Relaxed structures: La2Pd3AuAs4

One point defect at a time was put into La2Pd3AuAs4: As vacancy (site 3 of 3); La vacancy; O interstitial. The perfect cell has 30 atoms. Its lattice was held, and the atoms relaxed.

La2Pd3AuAs4 (P-4m2), relaxed in r2SCAN:
{"group": "P-4m2", "cell": {"a": 4.513, "c": 9.905}, "sites": [["As", "1c", 0.5, 0.5, 0.5], ["As", "1d", 0, 0, 0.5], ["As", "2g", 0, 0.5, 0.1371], ["Au", "1b", 0.5, 0.5, 0], ["La", "2g", 0, 0.5, 0.7455], ["Pd", "1a", 0, 0, 0], ["Pd", "2g", 0, 0.5, 0.387]]}

La2Pd3AuAs4 (P-4m2), relaxed in PBEsol:
{"group": "P-4m2", "cell": {"a": 4.452, "c": 9.865}, "sites": [["As", "1c", 0.5, 0.5, 0.5], ["As", "1d", 0, 0, 0.5], ["As", "2g", 0, 0.5, 0.1365], ["Au", "1b", 0.5, 0.5, 0], ["La", "2g", 0, 0.5, 0.7454], ["Pd", "1a", 0, 0, 0], ["Pd", "2g", 0, 0.5, 0.3845]]}

A neutral As vacancy (site 3 of 3) in La2Pd3AuAs4 (P-4m2), 30-atom cell, relaxed in r2SCAN:
29
Lattice="-4.5127 -4.5127 0 0 0 -9.9053 4.5127 -9.0253 0" pbc="T T T"
Pd -0.065 -8.748 -9.789
Pd 0.065 -0.278 -9.789
Au -2.256 -6.769 -9.558
As 2.256 -9.025 -8.594
As 2.235 -4.652 -8.581
As -2.235 -4.373 -8.581
La 0 -11.282 -7.49
La 0.093 -6.766 -7.374
La -0.093 -2.259 -7.374
Pd -2.224 -9.055 -6.057
Pd -2.288 -4.483 -6.057
Pd 2.256 -9.025 -6.044
As -2.256 -6.769 -4.972
As 0 -4.513 -4.966
As -0.004 -13.51 -4.858
As 2.183 -11.277 -4.862
As 0.004 -9.053 -4.858
As 2.329 -6.774 -4.862
Pd -0.006 -6.738 -3.78
Pd 0.006 -2.288 -3.78
Pd 0 -11.282 -3.543
La 2.256 -9.025 -2.516
La -2.199 -4.628 -2.471
La 2.199 -4.397 -2.471
As 0.433 -6.701 -1.274
As -0.433 -2.325 -1.274
Au 1.364 -11.316 -0.721
Au 3.148 -6.735 -0.721
Pd 0 -4.513 -0.013

A neutral As vacancy (site 3 of 3) in La2Pd3AuAs4 (P-4m2), 30-atom cell, relaxed in PBEsol:
29
Lattice="-4.4522 -4.4522 0 0 0 -9.8654 4.4522 -8.9045 0" pbc="T T T"
Pd -0.069 -8.67 -9.777
Pd 0 -4.452 -9.849
Pd 0.069 -0.235 -9.777
Au -2.226 -6.678 -9.685
As 2.226 -8.904 -8.6
As 2.198 -4.594 -8.551
As -2.198 -4.311 -8.551
La 0 -11.131 -7.463
La 0.047 -6.678 -7.362
La -0.047 -2.226 -7.362
Pd -2.189 -8.955 -6.059
Pd 2.226 -8.904 -6.063
Pd -2.263 -4.402 -6.059
As -2.226 -6.678 -4.972
As 0 -4.452 -4.961
As -0.011 -13.3 -4.828
As 2.128 -11.113 -4.819
As 0.011 -8.962 -4.828
As 2.325 -6.696 -4.819
Pd -0.004 -6.654 -3.77
Pd 0.004 -2.251 -3.77
Pd 0 -11.131 -3.345
La 2.226 -8.904 -2.493
La -2.267 -8.794 -2.463
La -2.185 -4.563 -2.463
As 0.356 -6.611 -1.278
As -0.356 -2.293 -1.278
Au 1.394 -11.14 -0.627
Au 3.058 -6.669 -0.627

A neutral La vacancy in La2Pd3AuAs4 (P-4m2), 30-atom cell, relaxed in r2SCAN:
29
Lattice="-4.5127 -4.5127 0 0 0 -9.9053 4.5127 -9.0253 0" pbc="T T T"
Au 2.201 -11.236 -9.878
Au -2.256 -6.769 -9.869
Au 2.311 -6.815 -9.878
Pd 0 -4.513 -9.895
As -2.246 -9.04 -8.545
As 2.256 -9.025 -8.511
As -2.267 -4.498 -8.545
La 0.043 -6.813 -7.38
La -0.043 -2.212 -7.38
Pd 2.256 -9.025 -6.062
Pd -2.223 -4.548 -6.079
Pd 2.223 -4.477 -6.079
As 0.005 -13.529 -4.994
As 2.243 -11.289 -4.997
As -0.005 -9.034 -4.994
As 2.27 -6.761 -4.997
As -2.256 -6.769 -4.915
As 0 -4.513 -4.924
Pd 0 -11.282 -3.822
Pd 0.018 -6.781 -3.813
Pd -0.018 -2.245 -3.813
La -2.236 -9.041 -2.517
La 2.256 -9.025 -2.544
La -2.277 -4.497 -2.517
As 0 -11.282 -1.358
As 0.004 -6.749 -1.348
As -0.004 -2.276 -1.348
Pd 0.044 -8.971 -0.052
Pd -0.044 -0.054 -0.052

A neutral La vacancy in La2Pd3AuAs4 (P-4m2), 30-atom cell, relaxed in PBEsol:
29
Lattice="-4.4522 -4.4522 0 0 0 -9.8654 4.4522 -8.9045 0" pbc="T T T"
Au 2.205 -11.087 -9.855
Au 2.247 -6.722 -9.855
Pd 0 -4.452 -9.852
Au -2.226 -6.678 -9.832
As -2.201 -8.927 -8.515
As 2.226 -8.904 -8.477
As -2.252 -4.43 -8.515
La 0.035 -6.713 -7.344
La -0.035 -2.191 -7.344
Pd 2.226 -8.904 -6.057
Pd -2.193 -4.488 -6.077
Pd 2.193 -4.416 -6.077
As 0.006 -13.344 -4.972
As 2.209 -11.139 -4.975
As -0.006 -8.917 -4.972
As 2.243 -6.67 -4.975
As -2.226 -6.678 -4.895
As 0 -4.452 -4.905
Pd 0 -11.131 -3.771
Pd 0.019 -6.69 -3.784
Pd -0.019 -2.214 -3.784
La -2.207 -8.919 -2.511
La 2.226 -8.904 -2.535
La -2.246 -4.437 -2.511
As 0 -11.131 -1.332
As -0.003 -6.657 -1.346
As 0.003 -2.248 -1.346
Pd 0.04 -8.855 -0.043
Pd -0.04 -0.05 -0.043

A neutral O interstitial in La2Pd3AuAs4 (P-4m2), 30-atom cell, relaxed in r2SCAN:
31
Lattice="-4.5127 -4.5127 0 0 0 -9.9053 4.5127 -9.0253 0" pbc="T T T"
Au 2.114 -11.263 -9.822
Au 2.066 -6.934 -9.811
Au -2.402 -6.86 -9.713
As -1.867 -4.568 -8.565
As -2.047 -9.133 -8.525
As 2.089 -9.12 -8.412
O 3.979 -9.104 -8.245
La -0.026 -11.515 -7.381
La -0.008 -2.198 -7.38
La -0.002 -6.819 -7.3
Pd -2.223 -4.553 -6.08
Pd 2.271 -4.595 -6.064
Pd 2.144 -9.117 -5.916
As -2.255 -6.825 -4.958
As 2.266 -6.841 -4.907
As 0.038 -4.575 -4.945
As -2.261 -2.346 -4.883
As 0.004 -0.075 -4.892
As -0.076 -9.09 -4.829
Pd 0.001 -11.355 -3.773
Pd 0.019 -6.814 -3.81
Pd 0.035 -2.343 -3.79
La 2.295 -9.103 -2.47
La -2.156 -4.583 -2.546
La 2.259 -4.581 -2.481
As -0.202 -11.368 -1.293
As -0.144 -6.803 -1.344
As -0.141 -2.335 -1.293
Pd -3.903 -4.568 -0.422
Pd 0.052 -9.082 -0.081
Pd 0.336 -4.604 -0.027

A neutral O interstitial in La2Pd3AuAs4 (P-4m2), 30-atom cell, relaxed in PBEsol:
31
Lattice="-4.4522 -4.4522 0 0 0 -9.8654 4.4522 -8.9045 0" pbc="T T T"
Au 2.091 -11.108 -9.794
Au 2.053 -6.832 -9.781
Au -2.328 -6.786 -9.732
As -2.05 -9.016 -8.479
As -1.856 -4.509 -8.542
As 2.037 -8.993 -8.38
O 3.952 -8.98 -8.199
La 0.005 -2.179 -7.363
La -0.025 -11.342 -7.346
La 0.003 -6.734 -7.271
Pd -2.187 -4.494 -6.084
Pd 2.242 -4.535 -6.05
Pd 2.119 -8.994 -5.916
As 2.239 -6.751 -4.88
As -2.223 -6.731 -4.936
As 0.031 -4.509 -4.922
As -2.222 -2.317 -4.865
As 0.009 -0.076 -4.881
As -0.069 -8.972 -4.806
Pd 0.017 -6.721 -3.774
Pd 0.008 -11.21 -3.732
Pd 0.037 -2.307 -3.747
La 2.258 -8.982 -2.462
La -2.138 -4.519 -2.536
La 2.227 -4.522 -2.483
As -0.186 -11.212 -1.286
As -0.126 -6.706 -1.339
As -0.13 -2.309 -1.281
Pd -3.878 -4.513 -0.379
Pd 0.015 -8.951 -0.065
Pd 0.303 -4.541 -0.017
